Computed properties of PdCoOSe (R3m)

The starting structure is that of PdCoO2 (R-3m), with 1/2 of the O replaced by Se in one ordered arrangement.

The geometry is from PBE (GPAW, 800 eV cutoff) under symmetry constraints. Values from the machine-learned potential PET-MAD-S 1.6 follow a separate relaxation.

Computing times, on virtual CPUs of a shared server
Method | k-points | One run
PBE (GPAW) | 13×13×13 | 6.2 min on 4 CPUs
PET-MAD-S 1.6 | n/a | under 1 s on 1 CPU
One run is the wall time to compute the 4-atom cell from scratch, at fixed geometry with those k-points, plus any analysis of its bands, orbitals and charges, which differs between methods.

The density of states is a broadened average over interpolated bands, and can be 20% or more from the value at the Fermi level itself. The properties listed below are for a state with no moment on Co. The Fermi velocity is from interpolated bands, which at times puts it 10 to 20% too low.

data_PdCoOSe
_symmetry_space_group_name_H-M 'R3m'
_symmetry_Int_Tables_number 160
_cell_length_a 3.173
_cell_length_b 3.173
_cell_length_c 20
_cell_angle_alpha 90
_cell_angle_beta 90
_cell_angle_gamma 120
loop_
_atom_site_label
_atom_site_fract_x
_atom_site_fract_y
_atom_site_fract_z
O1 0 0 0.1101
Co1 0 0 0.4901
Se1 0 0 0.8902
Pd1 0 0 0.0096

Property | PBE | PET-MAD-S 1.6
Formation energy (eV/atom) | −0.312 | n/a
Volume per atom (Å³) | 14.53 | 13.80
Bulk modulus (GPa) | n/a | 142
Density of states at E_F (states/eV per atom) | 0.69 | n/a
Highest phonon at Γ (cm⁻¹) | 555 | 584
Mean Fermi velocity (10⁵ m/s) | 1.9 | n/a

It has no band gap in PBE, and the states at the Fermi level are mainly Co d and Pd d.

At 0 K, PBE finds no imaginary vibration at the zone centre.